Trigonal KAgTiF6 from first principles

This crystal was modelled from KAgZrF6 (P312) by replacing Zr by Ti.

Method
Our DFT code relaxed the cell in r2SCAN, with our DFT code's soft PAW datasets, plane waves to 500 eV, Gaussian smearing of 0.02 eV. That geometry also served for the hybrid HSE06 (our DFT code). A copy was also relaxed with PBEsol (our DFT code).

Computing times, on virtual CPUs of a shared AMD EPYC server
Method | k-points | One run
r2SCAN (our DFT code) | 5×5×5 | 31 s on 1 CPU
PBEsol (our DFT code) | 5×5×5 | 19 s on 1 CPU
rSCAN (VASP) | 5×5×5 | not given
mTASK (VASP) | 5×5×5 | not given
SCAN0 (VASP) | 3×3×3 | not given
HSE06 (our DFT code) | 3×3×3 | 34 s on 1 CPU
HSE06+BSE (VASP) | 6×6×6 | not given
One run is the wall time to compute the 9-atom cell from scratch, at fixed geometry with those k-points, plus any analysis of its bands, orbitals and charges, which differs between methods. The time of a method with +BSE in its name includes its semilocal bands and screening, but not the run whose gap it borrows.

Structure
The crystal is trigonal (P312). Its primitive cell in POSCAR format:
KAgTiF6
1.0
5.9148 0 0
-2.9574 5.1224 0
0 0 5.1112
F K Ti Ag
6 1 1 1
Direct
0.4071 0.0698 0.7081
0.9302 0.3373 0.7081
0.6627 0.5929 0.7081
0.9302 0.5929 0.2919
0.6627 0.0698 0.2919
0.4071 0.3373 0.2919
0 0 0
0.6667 0.3333 0.5
0.3333 0.6667 0.5

Properties
Band gap (eV): r2SCAN gives 2.94, HSE06 gives 4.62, PBEsol gives 2.59
Formation energy (eV/atom): r2SCAN gives −3.039, PBEsol gives −2.782
Volume per atom (Å³): r2SCAN gives 17.21, PBEsol gives 17.41
Bulk modulus (GPa): PBEsol gives 23
Mean electronic permittivity: r2SCAN gives 2.22, PBEsol gives 2.33
Shear modulus (GPa): PBEsol gives 8

In r2SCAN the gap is nearly direct; the valence edge is mainly Ag d; the conduction edge is mainly Ti d. Local-orbital rev-vdW-DF2 in the program CP2K has no result, as its relaxation didn't settle in 14 steps. Excitons were added by the Bethe-Salpeter equation (HSE06+BSE, in VASP), on r2SCAN bands moved rigidly to the gap of HSE06. In tests, such excitons' binding energies lay 10 to 90% above those of published calculations. The ions are held still. In a polar crystal their screening weakens the real binding, at times severalfold if it is well under 1 eV. HSE06's gap is often 1 to 3 eV too narrow in a wide-gap crystal, and about 1 eV in a thin film, which puts the excitons too low by as much, and an index up to 15% too high. In HSE06+BSE, the lowest direct exciton's binding energy is 2.44 eV and the lowest bright exciton's energy is 2.20 eV. The binding energy counts from the smallest direct gap, and that exciton is bright.

Stability
At 0 K, r2SCAN finds it unstable, with imaginary vibration at the zone centre (down to 29i cm⁻¹), though local-orbital BLYP in the program SIESTA finds no imaginary vibration at the zone centre.